Computed properties of LaNbN2Br2 (Pmm2)

The starting structure is that of HfNBr (Pmmn), with Hf replaced by equal parts of La and Nb in one ordered arrangement.

Method
VASP relaxed the cell in PBE+D3(BJ), with PBE PAW potentials (N, Br, Nb_sv, La), a 520 eV cutoff, Gaussian smearing of 0.1 eV. That geometry also served for SCAN (VASP).

Computing times, on virtual CPUs of a shared server
Method | k-points | One run
PBE+D3(BJ) (VASP) | 10×9×4 | 2.6 min on 2 CPUs
SCAN (VASP) | 10×9×4 | 7.7 min on 2 CPUs
One run is the wall time to compute the 6-atom cell from scratch, at fixed geometry with those k-points, plus any analysis of its bands, orbitals and charges, which differs between methods.

A machine-learned potential finds that this structure, once disturbed, distorts and gains at least 122 meV per atom. The formation energy's elemental references include the Br2 molecule.

Properties
Property | PBE+D3(BJ) | SCAN
Band gap (eV) | 0.74 | 0.92
Formation energy (eV/atom) | −1.382 | n/a
Volume per atom (Å³) | 22.56 | n/a
Harmonic-mean electron mass (m_e) | 0.688 | n/a

In PBE+D3(BJ) the gap is indirect; the valence edge is mainly N p; the conduction edge is mainly Nb d.

Structure
data_LaNbN2Br2
_symmetry_space_group_name_H-M 'Pmm2'
_symmetry_Int_Tables_number 25
_cell_length_a 3.678
_cell_length_b 4.033
_cell_length_c 9.126
_cell_angle_alpha 90
_cell_angle_beta 90
_cell_angle_gamma 90
loop_
_atom_site_label
_atom_site_fract_x
_atom_site_fract_y
_atom_site_fract_z
N1 0.5 0.5 0.9961
N2 0 0 0.9411
Br1 0.5 0.5 0.6715
Br2 0 0 0.3759
Nb1 0 0.5 0.8921
La1 0.5 0 0.1232

La has 2 Br at 2.95 and 4 N at 2.33 to 2.48 Å; Nb has 2 Br at 2.73 and 4 N at 2.07 Å.